Relaxed structures: NbZn3

The outermost plane of Zn on both faces of a (111) film of NbZn3 was replaced by Ag, Cd or Ir. The film has 16 atoms in its cell. They relaxed, at the in-plane lattice that an earlier step gave it.

A (111) film of NbZn3, about 9 Å thick, relaxed in PBE (VASP):
16
Lattice="5.5585 0 0 -2.7792 4.8138 0 0 0 19.8223" pbc="T T F"
Zn 0 1.507 6.293
Zn -1.474 4.06 6.293
Zn 1.474 4.06 6.293
Nb 2.779 1.605 6.87
Nb 0 3.209 8.379
Zn 1.308 0.755 8.897
Zn 4.251 0.755 8.897
Zn 2.779 3.304 8.897
Zn -1.308 2.454 10.926
Zn 1.308 2.454 10.926
Zn 0 4.719 10.926
Nb 0 0 11.444
Nb 2.779 1.605 12.952
Zn 0 1.702 13.529
Zn -1.305 3.963 13.529
Zn 1.305 3.963 13.529

A (111) film of NbZn3, about 9 Å thick, with Ag for the outermost Zn, relaxed in PBE (VASP):
16
Lattice="5.5585 0 0 -2.7792 4.8138 0 0 0 20.2016" pbc="T T F"
Ag 0 1.592 6.399
Ag -1.401 4.018 6.399
Ag 1.401 4.018 6.399
Nb 2.779 1.605 6.853
Nb 0 3.209 8.91
Zn 1.366 0.789 8.977
Zn 4.192 0.789 8.977
Zn 2.779 3.236 8.977
Zn -1.366 2.42 11.224
Zn 1.366 2.42 11.224
Zn 0 4.787 11.224
Nb 0 0 11.292
Nb 2.779 1.605 13.349
Ag 0 1.617 13.803
Ag -1.379 4.005 13.803
Ag 1.379 4.005 13.803

A (111) film of NbZn3, about 9 Å thick, with Cd for the outermost Zn, relaxed in PBE (VASP):
16
Lattice="5.5585 0 0 -2.7792 4.8138 0 0 0 20.2016" pbc="T T F"
Cd 0 1.584 6.017
Cd -1.407 4.022 6.017
Cd 1.407 4.022 6.017
Nb 2.779 1.605 7.105
Nb 0 3.209 8.519
Zn 1.292 0.746 9.093
Zn 4.267 0.746 9.093
Zn 2.779 3.322 9.093
Zn -1.292 2.463 11.109
Zn 1.292 2.463 11.109
Zn 0 4.701 11.109
Nb 0 0 11.682
Nb 2.779 1.605 13.097
Cd 0 1.625 14.185
Cd -1.372 4.001 14.185
Cd 1.372 4.001 14.185

A (111) film of NbZn3, about 9 Å thick, with Ir for the outermost Zn, relaxed in PBE (VASP):
16
Lattice="5.5585 0 0 -2.7792 4.8138 0 0 0 20.2016" pbc="T T F"
Nb 2.779 1.605 6.691
Ir 0 1.595 6.766
Ir -1.398 4.016 6.766
Ir 1.398 4.016 6.766
Nb 0 3.209 8.784
Zn 1.367 0.789 8.981
Zn 4.191 0.789 8.981
Zn 2.779 3.235 8.981
Zn -1.367 2.42 11.221
Zn 1.367 2.42 11.221
Zn 0 4.788 11.221
Nb 0 0 11.417
Ir 0 1.614 13.436
Ir -1.381 4.007 13.436
Ir 1.381 4.007 13.436
Nb 2.779 1.605 13.51
